Tetragonal Nb5Ir4Rh from first principles

The starting structure is a calculated one from the Alexandria database (agm003646932).

Structure relaxed by r2SCAN in our DFT code. Also run on that structure: the hybrid HSE06 (our DFT code). Relaxed separately: PBEsol (our DFT code) and the machine-learned potential PET-MAD-S 1.6.

Computing times, on virtual CPUs of a shared AMD EPYC server
Method | k-points | One run
r2SCAN (our DFT code) | 11×11×2 | 57 s on 1 CPU
r2SCAN (VASP) | 11×11×2 | not given
PBEsol (our DFT code) | 11×11×2 | 41 s on 1 CPU
HSE06 (our DFT code) | 10×10×2 | 49 s on 6 CPUs
PET-MAD-S 1.6 | n/a | under 1 s on 1 CPU
One run is the wall time to compute the 10-atom cell from scratch, at fixed geometry with those k-points, plus any analysis of its bands, orbitals and charges, which differs between methods.

HSE06 tends to make a metal's bands too wide and its moments too large, so a GGA is often nearer to measurement. The density of states is a broadened average over interpolated bands, and can be 20% or more from the value at the Fermi level itself.

The crystal is tetragonal (P4/mmm). Its primitive cell in POSCAR format:
Nb5Ir4Rh
1.0
2.8613 0 0
0 2.8613 0
0 0 19.2946
Nb Rh Ir
5 1 4
Direct
0 0 0
0 0 0.2005
0 0 0.7995
0 0 0.4003
0 0 0.5997
0.5 0.5 0.5
0.5 0.5 0.1
0.5 0.5 0.9
0.5 0.5 0.3009
0.5 0.5 0.6991

Property | r2SCAN | HSE06 | PBEsol | PET-MAD-S 1.6
Formation energy (eV/atom) | −0.563 | n/a | −0.514 | −0.551
Volume per atom (Å³) | 15.80 | n/a | 15.51 | 15.93
Bulk modulus (GPa) | n/a | n/a | 272 | 229
Density of states at E_F (states/eV per atom) | 0.79 | 0.69 | 0.82 | n/a
Shear modulus (GPa) | n/a | n/a | 109 | 74
Debye temperature from elasticity (K) | n/a | n/a | 369 | 307

It has no band gap in r2SCAN, and the states at the Fermi level are mainly Nb d and Ir d. It has none in HSE06 either.

At 0 K, PBEsol finds no imaginary vibration at the zone centre.